Relaxed structures: Cd2SSe

One point defect at a time was put into Cd2SSe: Se vacancy; S-on-Se antisite; Se-on-Cd antisite. The perfect cell has 32 atoms. Its lattice was held, and the atoms relaxed.

A neutral Se vacancy in Cd2SSe (P-4m2), 32-atom cell, relaxed in r2SCAN:
{"group": "I-42m", "cell": {"a": 12.013, "c": 12.001}, "sites": [["Cd", "8i", 0.1024, 0.1024, 0.8905], ["Cd", "8i", 0.128, 0.128, 0.3694], ["Cd", "16j", 0.125, 0.3716, 0.6337], ["S", "16j", 0.0011, 0.2437, 0.7562], ["Se", "2b", 0, 0, 0.5], ["Se", "4c", 0, 0.5, 0], ["Se", "8i", 0.2427, 0.2427, 0.9977]]}

A neutral Se vacancy in Cd2SSe (P-4m2), 32-atom cell, relaxed in PBEsol:
{"group": "I-42m", "cell": {"a": 11.907, "c": 11.9}, "sites": [["Cd", "8i", 0.1015, 0.1015, 0.891], ["Cd", "8i", 0.1281, 0.1281, 0.3691], ["Cd", "16j", 0.125, 0.3715, 0.6339], ["S", "16j", 0.0012, 0.2436, 0.7565], ["Se", "2b", 0, 0, 0.5], ["Se", "4c", 0, 0.5, 0], ["Se", "8i", 0.2425, 0.2425, 0.9975]]}

A neutral Se vacancy in Cd2SSe (P-4m2), 32-atom cell, relaxed in r2SCAN+rVV10:
{"group": "I-42m", "cell": {"a": 11.954, "c": 11.942}, "sites": [["Cd", "8i", 0.1004, 0.1004, 0.8927], ["Cd", "8i", 0.1282, 0.1282, 0.3693], ["Cd", "16j", 0.1249, 0.3712, 0.6342], ["S", "16j", 0.0016, 0.243, 0.7571], ["Se", "2b", 0, 0, 0.5], ["Se", "4c", 0, 0.5, 0], ["Se", "8i", 0.2422, 0.2422, 0.9973]]}

A neutral S-on-Se antisite in Cd2SSe (P-4m2), 32-atom cell, relaxed in r2SCAN:
{"group": "I-42m", "cell": {"a": 12.013, "c": 12.001}, "sites": [["Cd", "8i", 0.121, 0.121, 0.8733], ["Cd", "8i", 0.1256, 0.1256, 0.3692], ["Cd", "16j", 0.1246, 0.3741, 0.6317], ["S", "2a", 0, 0, 0], ["S", "16j", 0.0001, 0.2487, 0.7515], ["Se", "2b", 0, 0, 0.5], ["Se", "4c", 0, 0.5, 0], ["Se", "8i", 0.2488, 0.2488, 0.9998]]}

A neutral S-on-Se antisite in Cd2SSe (P-4m2), 32-atom cell, relaxed in r2SCAN+rVV10:
{"group": "I-42m", "cell": {"a": 11.954, "c": 11.942}, "sites": [["Cd", "8i", 0.121, 0.121, 0.8733], ["Cd", "8i", 0.1256, 0.1256, 0.3692], ["Cd", "16j", 0.1246, 0.3741, 0.6318], ["S", "2a", 0, 0, 0], ["S", "16j", 0.0001, 0.2487, 0.7515], ["Se", "2b", 0, 0, 0.5], ["Se", "4c", 0, 0.5, 0], ["Se", "8i", 0.2488, 0.2488, 0.9998]]}

A neutral Se-on-Cd antisite in Cd2SSe (P-4m2), 32-atom cell, relaxed in r2SCAN:
32
Lattice="-8.4948 0 -6.0004 8.4948 0 -6.0004 0 -8.4948 -6.0004" pbc="T T T"
Cd -0.071 -6.378 -16.389
Cd 2.067 -4.193 -13.484
Se -0.003 -0.002 -11.96
Se -0.049 -4.261 -11.939
Cd -4.203 -6.366 -10.457
Cd 4.292 -2.132 -10.457
Cd -0.079 -6.473 -10.447
Cd 4.153 -6.33 -10.392
Cd -4.342 -2.169 -10.392
Cd -0.071 -2.12 -10.388
S -6.348 -6.246 -9.051
S 2.147 -2.253 -9.051
S -2.149 -6.358 -8.96
S 2.053 -6.374 -8.982
S 6.296 -6.416 -8.991
S -2.198 -2.083 -8.991
S 6.345 -2.141 -8.96
Se 2.748 -0.002 -8.096
Cd 6.378 -4.279 -7.583
Cd -2.117 -4.22 -7.583
Cd 2.067 -4.306 -7.484
Cd -2.074 -0.002 -7.448
Se -4.247 -4.266 -6.015
Se 4.248 -4.233 -6.015
Se -4.285 -0.002 -5.998
Se 0.072 -0.002 -6.021
Se 4.225 -0.002 -6.047
Se -0.049 -4.238 -5.939
Cd -0.079 -2.026 -4.447
S 2.053 -2.125 -2.981
Cd -2.089 -0.002 -1.581
Cd 2.103 -0.002 -1.569

A neutral Se-on-Cd antisite in Cd2SSe (P-4m2), 32-atom cell, relaxed in PBEsol:
32
Lattice="-8.4192 0 -5.95 8.4192 0 -5.95 0 -8.4192 -5.95" pbc="T T T"
Cd -0.075 -6.316 -16.253
Cd 2.045 -4.152 -13.369
Se 0.001 -0.002 -11.858
Se -0.053 -4.233 -11.835
Cd -0.083 -6.432 -10.357
Cd -4.167 -6.305 -10.366
Cd 4.252 -2.119 -10.366
Cd 4.117 -6.279 -10.301
Cd -4.303 -2.144 -10.301
Cd -0.075 -2.107 -10.303
S -6.296 -6.181 -8.98
S 2.123 -2.243 -8.98
S 6.241 -6.364 -8.911
S -2.131 -6.306 -8.884
S 2.031 -6.318 -8.906
S -2.179 -2.06 -8.911
S 6.288 -2.117 -8.884
Se 2.707 -0.002 -8.043
Cd -2.096 -4.183 -7.526
Cd 6.323 -4.241 -7.526
Cd 2.045 -4.271 -7.419
Cd -2.045 -0.002 -7.374
Se -4.207 -4.231 -5.966
Se 4.212 -4.192 -5.966
Se 0.118 -0.002 -5.996
Se 4.179 -0.002 -5.996
Se -0.053 -4.19 -5.885
Se -4.24 -0.002 -5.942
Cd -0.083 -1.991 -4.407
S 2.031 -2.105 -2.956
Cd -2.075 -0.002 -1.557
Cd 2.092 -0.002 -1.556

A neutral Se-on-Cd antisite in Cd2SSe (P-4m2), 32-atom cell, relaxed in r2SCAN+rVV10:
32
Lattice="-8.4527 0 -5.971 8.4527 0 -5.971 0 -8.4527 -5.971" pbc="T T T"
Cd -0.072 -6.35 -16.302
Cd 2.05 -4.172 -13.409
Se -0.056 -4.241 -11.873
Se 0.003 -0.002 -11.899
Cd -0.081 -6.452 -10.4
Cd -4.181 -6.331 -10.409
Cd 4.271 -2.126 -10.41
Cd 4.125 -6.299 -10.34
Cd -4.327 -2.157 -10.34
Cd -0.072 -2.107 -10.331
S -6.317 -6.21 -9.007
S 2.135 -2.247 -9.007
S 6.259 -6.39 -8.946
S -2.139 -6.331 -8.916
S 2.035 -6.339 -8.936
S -2.193 -2.067 -8.946
S 6.314 -2.126 -8.916
Se 2.74 -0.002 -8.069
Cd 6.351 -4.26 -7.555
Cd -2.102 -4.197 -7.555
Cd 2.05 -4.284 -7.438
Cd -2.052 -0.002 -7.405
Se -4.222 -4.249 -5.991
Se 4.231 -4.208 -5.991
Se -4.259 -0.002 -5.97
Se 0.11 -0.002 -6.016
Se 4.197 -0.002 -6.01
Se -0.056 -4.215 -5.901
Cd -0.081 -2.004 -4.429
S 2.035 -2.118 -2.964
Cd -2.081 -0.002 -1.562
Cd 2.097 -0.002 -1.565
